Relaxed structures: Sc4GaC2Bi

One point defect at a time was put into Sc4GaC2Bi: Sc vacancy (site 1 of 2); Bi vacancy. The perfect cell has 32 atoms. Its lattice was held, and the atoms relaxed.

Sc4GaC2Bi (P-6m2), relaxed in r2SCAN+SOC:
{"group": "P-6m2", "cell": {"a": 3.393, "c": 14.449}, "sites": [["Bi", "1d", "1/3", "2/3", 0.5], ["C", "2i", "2/3", "1/3", 0.247], ["Ga", "1a", 0, 0, 0], ["Sc", "2g", 0, 0, 0.3243], ["Sc", "2h", "1/3", "2/3", 0.1569]]}

A neutral Sc vacancy (site 1 of 2) in Sc4GaC2Bi (P-6m2), 32-atom cell, relaxed in r2SCAN:
{"group": "P3m1", "cell": {"a": 6.779, "c": 14.486}, "sites": [["Bi", "1c", "2/3", "1/3", 0.5016], ["Bi", "3d", 0.167, 0.334, 0.4996], ["C", "1b", "1/3", "2/3", 0.2511], ["C", "1b", "1/3", "2/3", 0.7533], ["C", "3d", 0.3346, 0.1673, 0.7569], ["C", "3d", 0.3586, 0.1793, 0.2344], ["Ga", "1a", 0, 0, 0.0027], ["Ga", "3d", 0.0631, 0.5316, 0.9995], ["Sc", "1a", 0, 0, 0.6763], ["Sc", "1c", "2/3", "1/3", 0.1481], ["Sc", "1c", "2/3", "1/3", 0.8474], ["Sc", "3d", 0.0011, 0.5006, 0.6774], ["Sc", "3d", 0.159, 0.3181, 0.1668], ["Sc", "3d", 0.1659, 0.3319, 0.8426], ["Sc", "3d", 0.5041, 0.0081, 0.3209]]}

A neutral Sc vacancy (site 1 of 2) in Sc4GaC2Bi (P-6m2), 32-atom cell, relaxed in PBEsol:
{"group": "P3m1", "cell": {"a": 6.693, "c": 14.48}, "sites": [["Bi", "1c", "2/3", "1/3", 0.5019], ["Bi", "3d", 0.1665, 0.3331, 0.4993], ["C", "1b", "1/3", "2/3", 0.2507], ["C", "1b", "1/3", "2/3", 0.7538], ["C", "3d", 0.3344, 0.1672, 0.7567], ["C", "3d", 0.3581, 0.1791, 0.2353], ["Ga", "1a", 0, 0, 0.0028], ["Ga", "3d", 0.0564, 0.5282, 0.9992], ["Sc", "1a", 0, 0, 0.6758], ["Sc", "1c", "2/3", "1/3", 0.1493], ["Sc", "1c", "2/3", "1/3", 0.8461], ["Sc", "3d", 0.0011, 0.5006, 0.6771], ["Sc", "3d", 0.1598, 0.3196, 0.1669], ["Sc", "3d", 0.1659, 0.3317, 0.8418], ["Sc", "3d", 0.5039, 0.0078, 0.3219]]}

A neutral Sc vacancy (site 1 of 2) in Sc4GaC2Bi (P-6m2), 32-atom cell, relaxed in r2SCAN+SOC:
{"group": "P3m1", "cell": {"a": 6.786, "c": 14.449}, "sites": [["Bi", "1c", "2/3", "1/3", 0.5016], ["Bi", "3d", 0.1663, 0.3325, 0.4996], ["C", "1b", "1/3", "2/3", 0.2519], ["C", "1b", "1/3", "2/3", 0.7527], ["C", "3d", 0.3346, 0.1673, 0.7564], ["C", "3d", 0.3587, 0.1794, 0.2348], ["Ga", "1a", 0, 0, 0.0028], ["Ga", "3d", 0.0638, 0.5319, 0.9996], ["Sc", "1a", 0, 0, 0.6759], ["Sc", "1c", "2/3", "1/3", 0.1482], ["Sc", "1c", "2/3", "1/3", 0.8473], ["Sc", "3d", 0.001, 0.5005, 0.6769], ["Sc", "3d", 0.159, 0.318, 0.1672], ["Sc", "3d", 0.166, 0.3319, 0.8423], ["Sc", "3d", 0.5042, 0.0084, 0.3215]]}

A neutral Bi vacancy in Sc4GaC2Bi (P-6m2), 32-atom cell, relaxed in r2SCAN:
{"group": "P-6m2", "cell": {"a": 6.779, "c": 14.486}, "sites": [["Bi", "3k", 0.5013, 0.0026, 0.5], ["C", "2i", "2/3", "1/3", 0.25], ["C", "6n", 0.1656, 0.3313, 0.2486], ["Ga", "1c", "1/3", "2/3", 0], ["Ga", "3j", 0.374, 0.187, 0], ["Sc", "2g", 0, 0, 0.1569], ["Sc", "2h", "1/3", "2/3", 0.328], ["Sc", "6n", 0.001, 0.5005, 0.1592], ["Sc", "6n", 0.3375, 0.1687, 0.3256]]}

A neutral Bi vacancy in Sc4GaC2Bi (P-6m2), 32-atom cell, relaxed in PBEsol:
{"group": "P-6m2", "cell": {"a": 6.693, "c": 14.48}, "sites": [["Bi", "3k", 0.5014, 0.0028, 0.5], ["C", "2i", "2/3", "1/3", 0.2493], ["C", "6n", 0.1659, 0.3317, 0.2484], ["Ga", "1c", "1/3", "2/3", 0], ["Ga", "3j", 0.3615, 0.1808, 0], ["Sc", "2g", 0, 0, 0.1583], ["Sc", "2h", "1/3", "2/3", 0.3276], ["Sc", "6n", 0.001, 0.5005, 0.16], ["Sc", "6n", 0.3365, 0.1683, 0.3259]]}

A neutral Bi vacancy in Sc4GaC2Bi (P-6m2), 32-atom cell, relaxed in r2SCAN+SOC:
{"group": "P-6m2", "cell": {"a": 6.786, "c": 14.449}, "sites": [["Bi", "3k", 0.5013, 0.0026, 0.5], ["C", "2i", "2/3", "1/3", 0.2503], ["C", "6n", 0.1656, 0.3313, 0.2489], ["Ga", "1c", "1/3", "2/3", 0], ["Ga", "3j", 0.375, 0.1875, 0], ["Sc", "2g", 0, 0, 0.1569], ["Sc", "2h", "1/3", "2/3", 0.3282], ["Sc", "6n", 0.001, 0.5005, 0.1593], ["Sc", "6n", 0.3375, 0.1687, 0.3259]]}
